Relaxed structures: NbSi2

The outermost plane of Nb on both faces of a (0001) film of NbSi2 was replaced by V, Cr or Ta. The film has 12 atoms in its cell. They relaxed, at the in-plane lattice that an earlier step gave it.

A (0001) film of NbSi2, about 9 Å thick, with Cr for the outermost Nb, spin-polarized, relaxed in PBEsol (GPAW):
12
Lattice="4.7685 0 0 -2.3843 4.1297 0 0 0 19.596" pbc="T T F"
Si 1.23 0.639 6.51
Si 1.154 3.49 6.51
Cr -1.192 2.065 6.699
Si 3.634 0.684 8.687
Nb 1.192 2.065 8.72
Si -1.25 3.446 8.687
Nb 2.384 0 10.876
Si -0.025 1.324 10.909
Si 2.409 2.805 10.909
Cr -1.192 2.065 12.897
Si 1.169 0.746 13.086
Si 1.215 3.384 13.086

A (0001) film of NbSi2, about 9 Å thick, with Ta for the outermost Nb, relaxed in PBEsol (GPAW):
12
Lattice="4.7685 0 0 -2.3843 4.1297 0 0 0 19.596" pbc="T T F"
Si 1.226 0.706 6.448
Si 1.156 3.423 6.448
Ta 3.575 2.065 6.567
Si 3.636 0.675 8.688
Nb 1.193 2.064 8.725
Si -1.25 3.455 8.688
Nb 2.385 0.001 10.871
Si -0.017 1.32 10.908
Si 2.402 2.811 10.908
Ta 3.576 2.064 13.029
Si 1.224 0.709 13.148
Si 1.159 3.419 13.148
